Trigonal Zr4NbC5 from first principles

The starting structure is that of ZrC (Fm-3m), with 1/5 of the Zr replaced by Nb in one ordered arrangement.

Our DFT code relaxed the cell in r2SCAN, with our DFT code's soft PAW datasets, plane waves to 500 eV, Gaussian smearing of 0.1 eV. A copy was also relaxed with PBEsol (our DFT code) and the machine-learned potential PET-OMAD-S.

Computing times, on virtual CPUs of a shared Intel Xeon server
Method | k-points | One run
r2SCAN (our DFT code) | 11×11×11 | 2.2 min on 2 CPUs
r2SCAN (VASP) | 11×11×11 | not given
PBEsol (our DFT code) | 11×11×11 | 57 s on 2 CPUs
mBEEF (VASP) | 11×11×11 | not given
r2SCAN (our DFT code, second run) | 11×11×11 | 83 s on 2 CPUs
HSE06 (our DFT code) | 10×10×10 | 2 min on 16 CPUs
PET-OMAD-S | n/a | under 1 s on 1 CPU
PBEsol+DMFT (w2dynamics) | 12×12×12 | not given
One run is the wall time to compute the 10-atom cell from scratch, at fixed geometry with those k-points, plus any analysis of its bands, orbitals and charges, which differs between methods. DMFT's k-points and times are for primitive cells, which can have fewer atoms, and one run covers its bands and all the iterations of its loop.

The formation energy's elemental references include diamond-cubic C. The density of states is a broadened average over interpolated bands, and can be 20% or more from the value at the Fermi level itself.

The crystal is trigonal (R-3m). Its primitive cell in extended XYZ format, in Å:
10
Lattice="1.6475 2.8535 0 1.6475 -2.8535 0 0 1.9024 -13.4721" pbc="T T T"
C 1.647 2.854 -3.994
C 1.647 0.951 -6.736
C 1.647 -0.951 -9.478
C 1.647 2.854 -12.219
C 1.647 -0.951 -1.253
Zr 1.647 0.951 -2.649
Zr 1.647 -0.951 -5.373
Zr 1.647 2.854 -8.099
Zr 1.647 0.951 -10.823
Nb 0 0 0

Formation energy (eV/atom): r2SCAN gives −1.000, PBEsol gives −0.882, PET-OMAD-S gives −0.896
Bulk modulus (GPa): PBEsol gives 252, PET-OMAD-S gives 230
Density of states within 0.4 eV of E_F (states/eV per atom): r2SCAN gives 0.21, PBEsol gives 0.23
Shear modulus (GPa): PBEsol gives 183, PET-OMAD-S gives 154

At 0 K, PBEsol finds no imaginary vibration at the zone centre.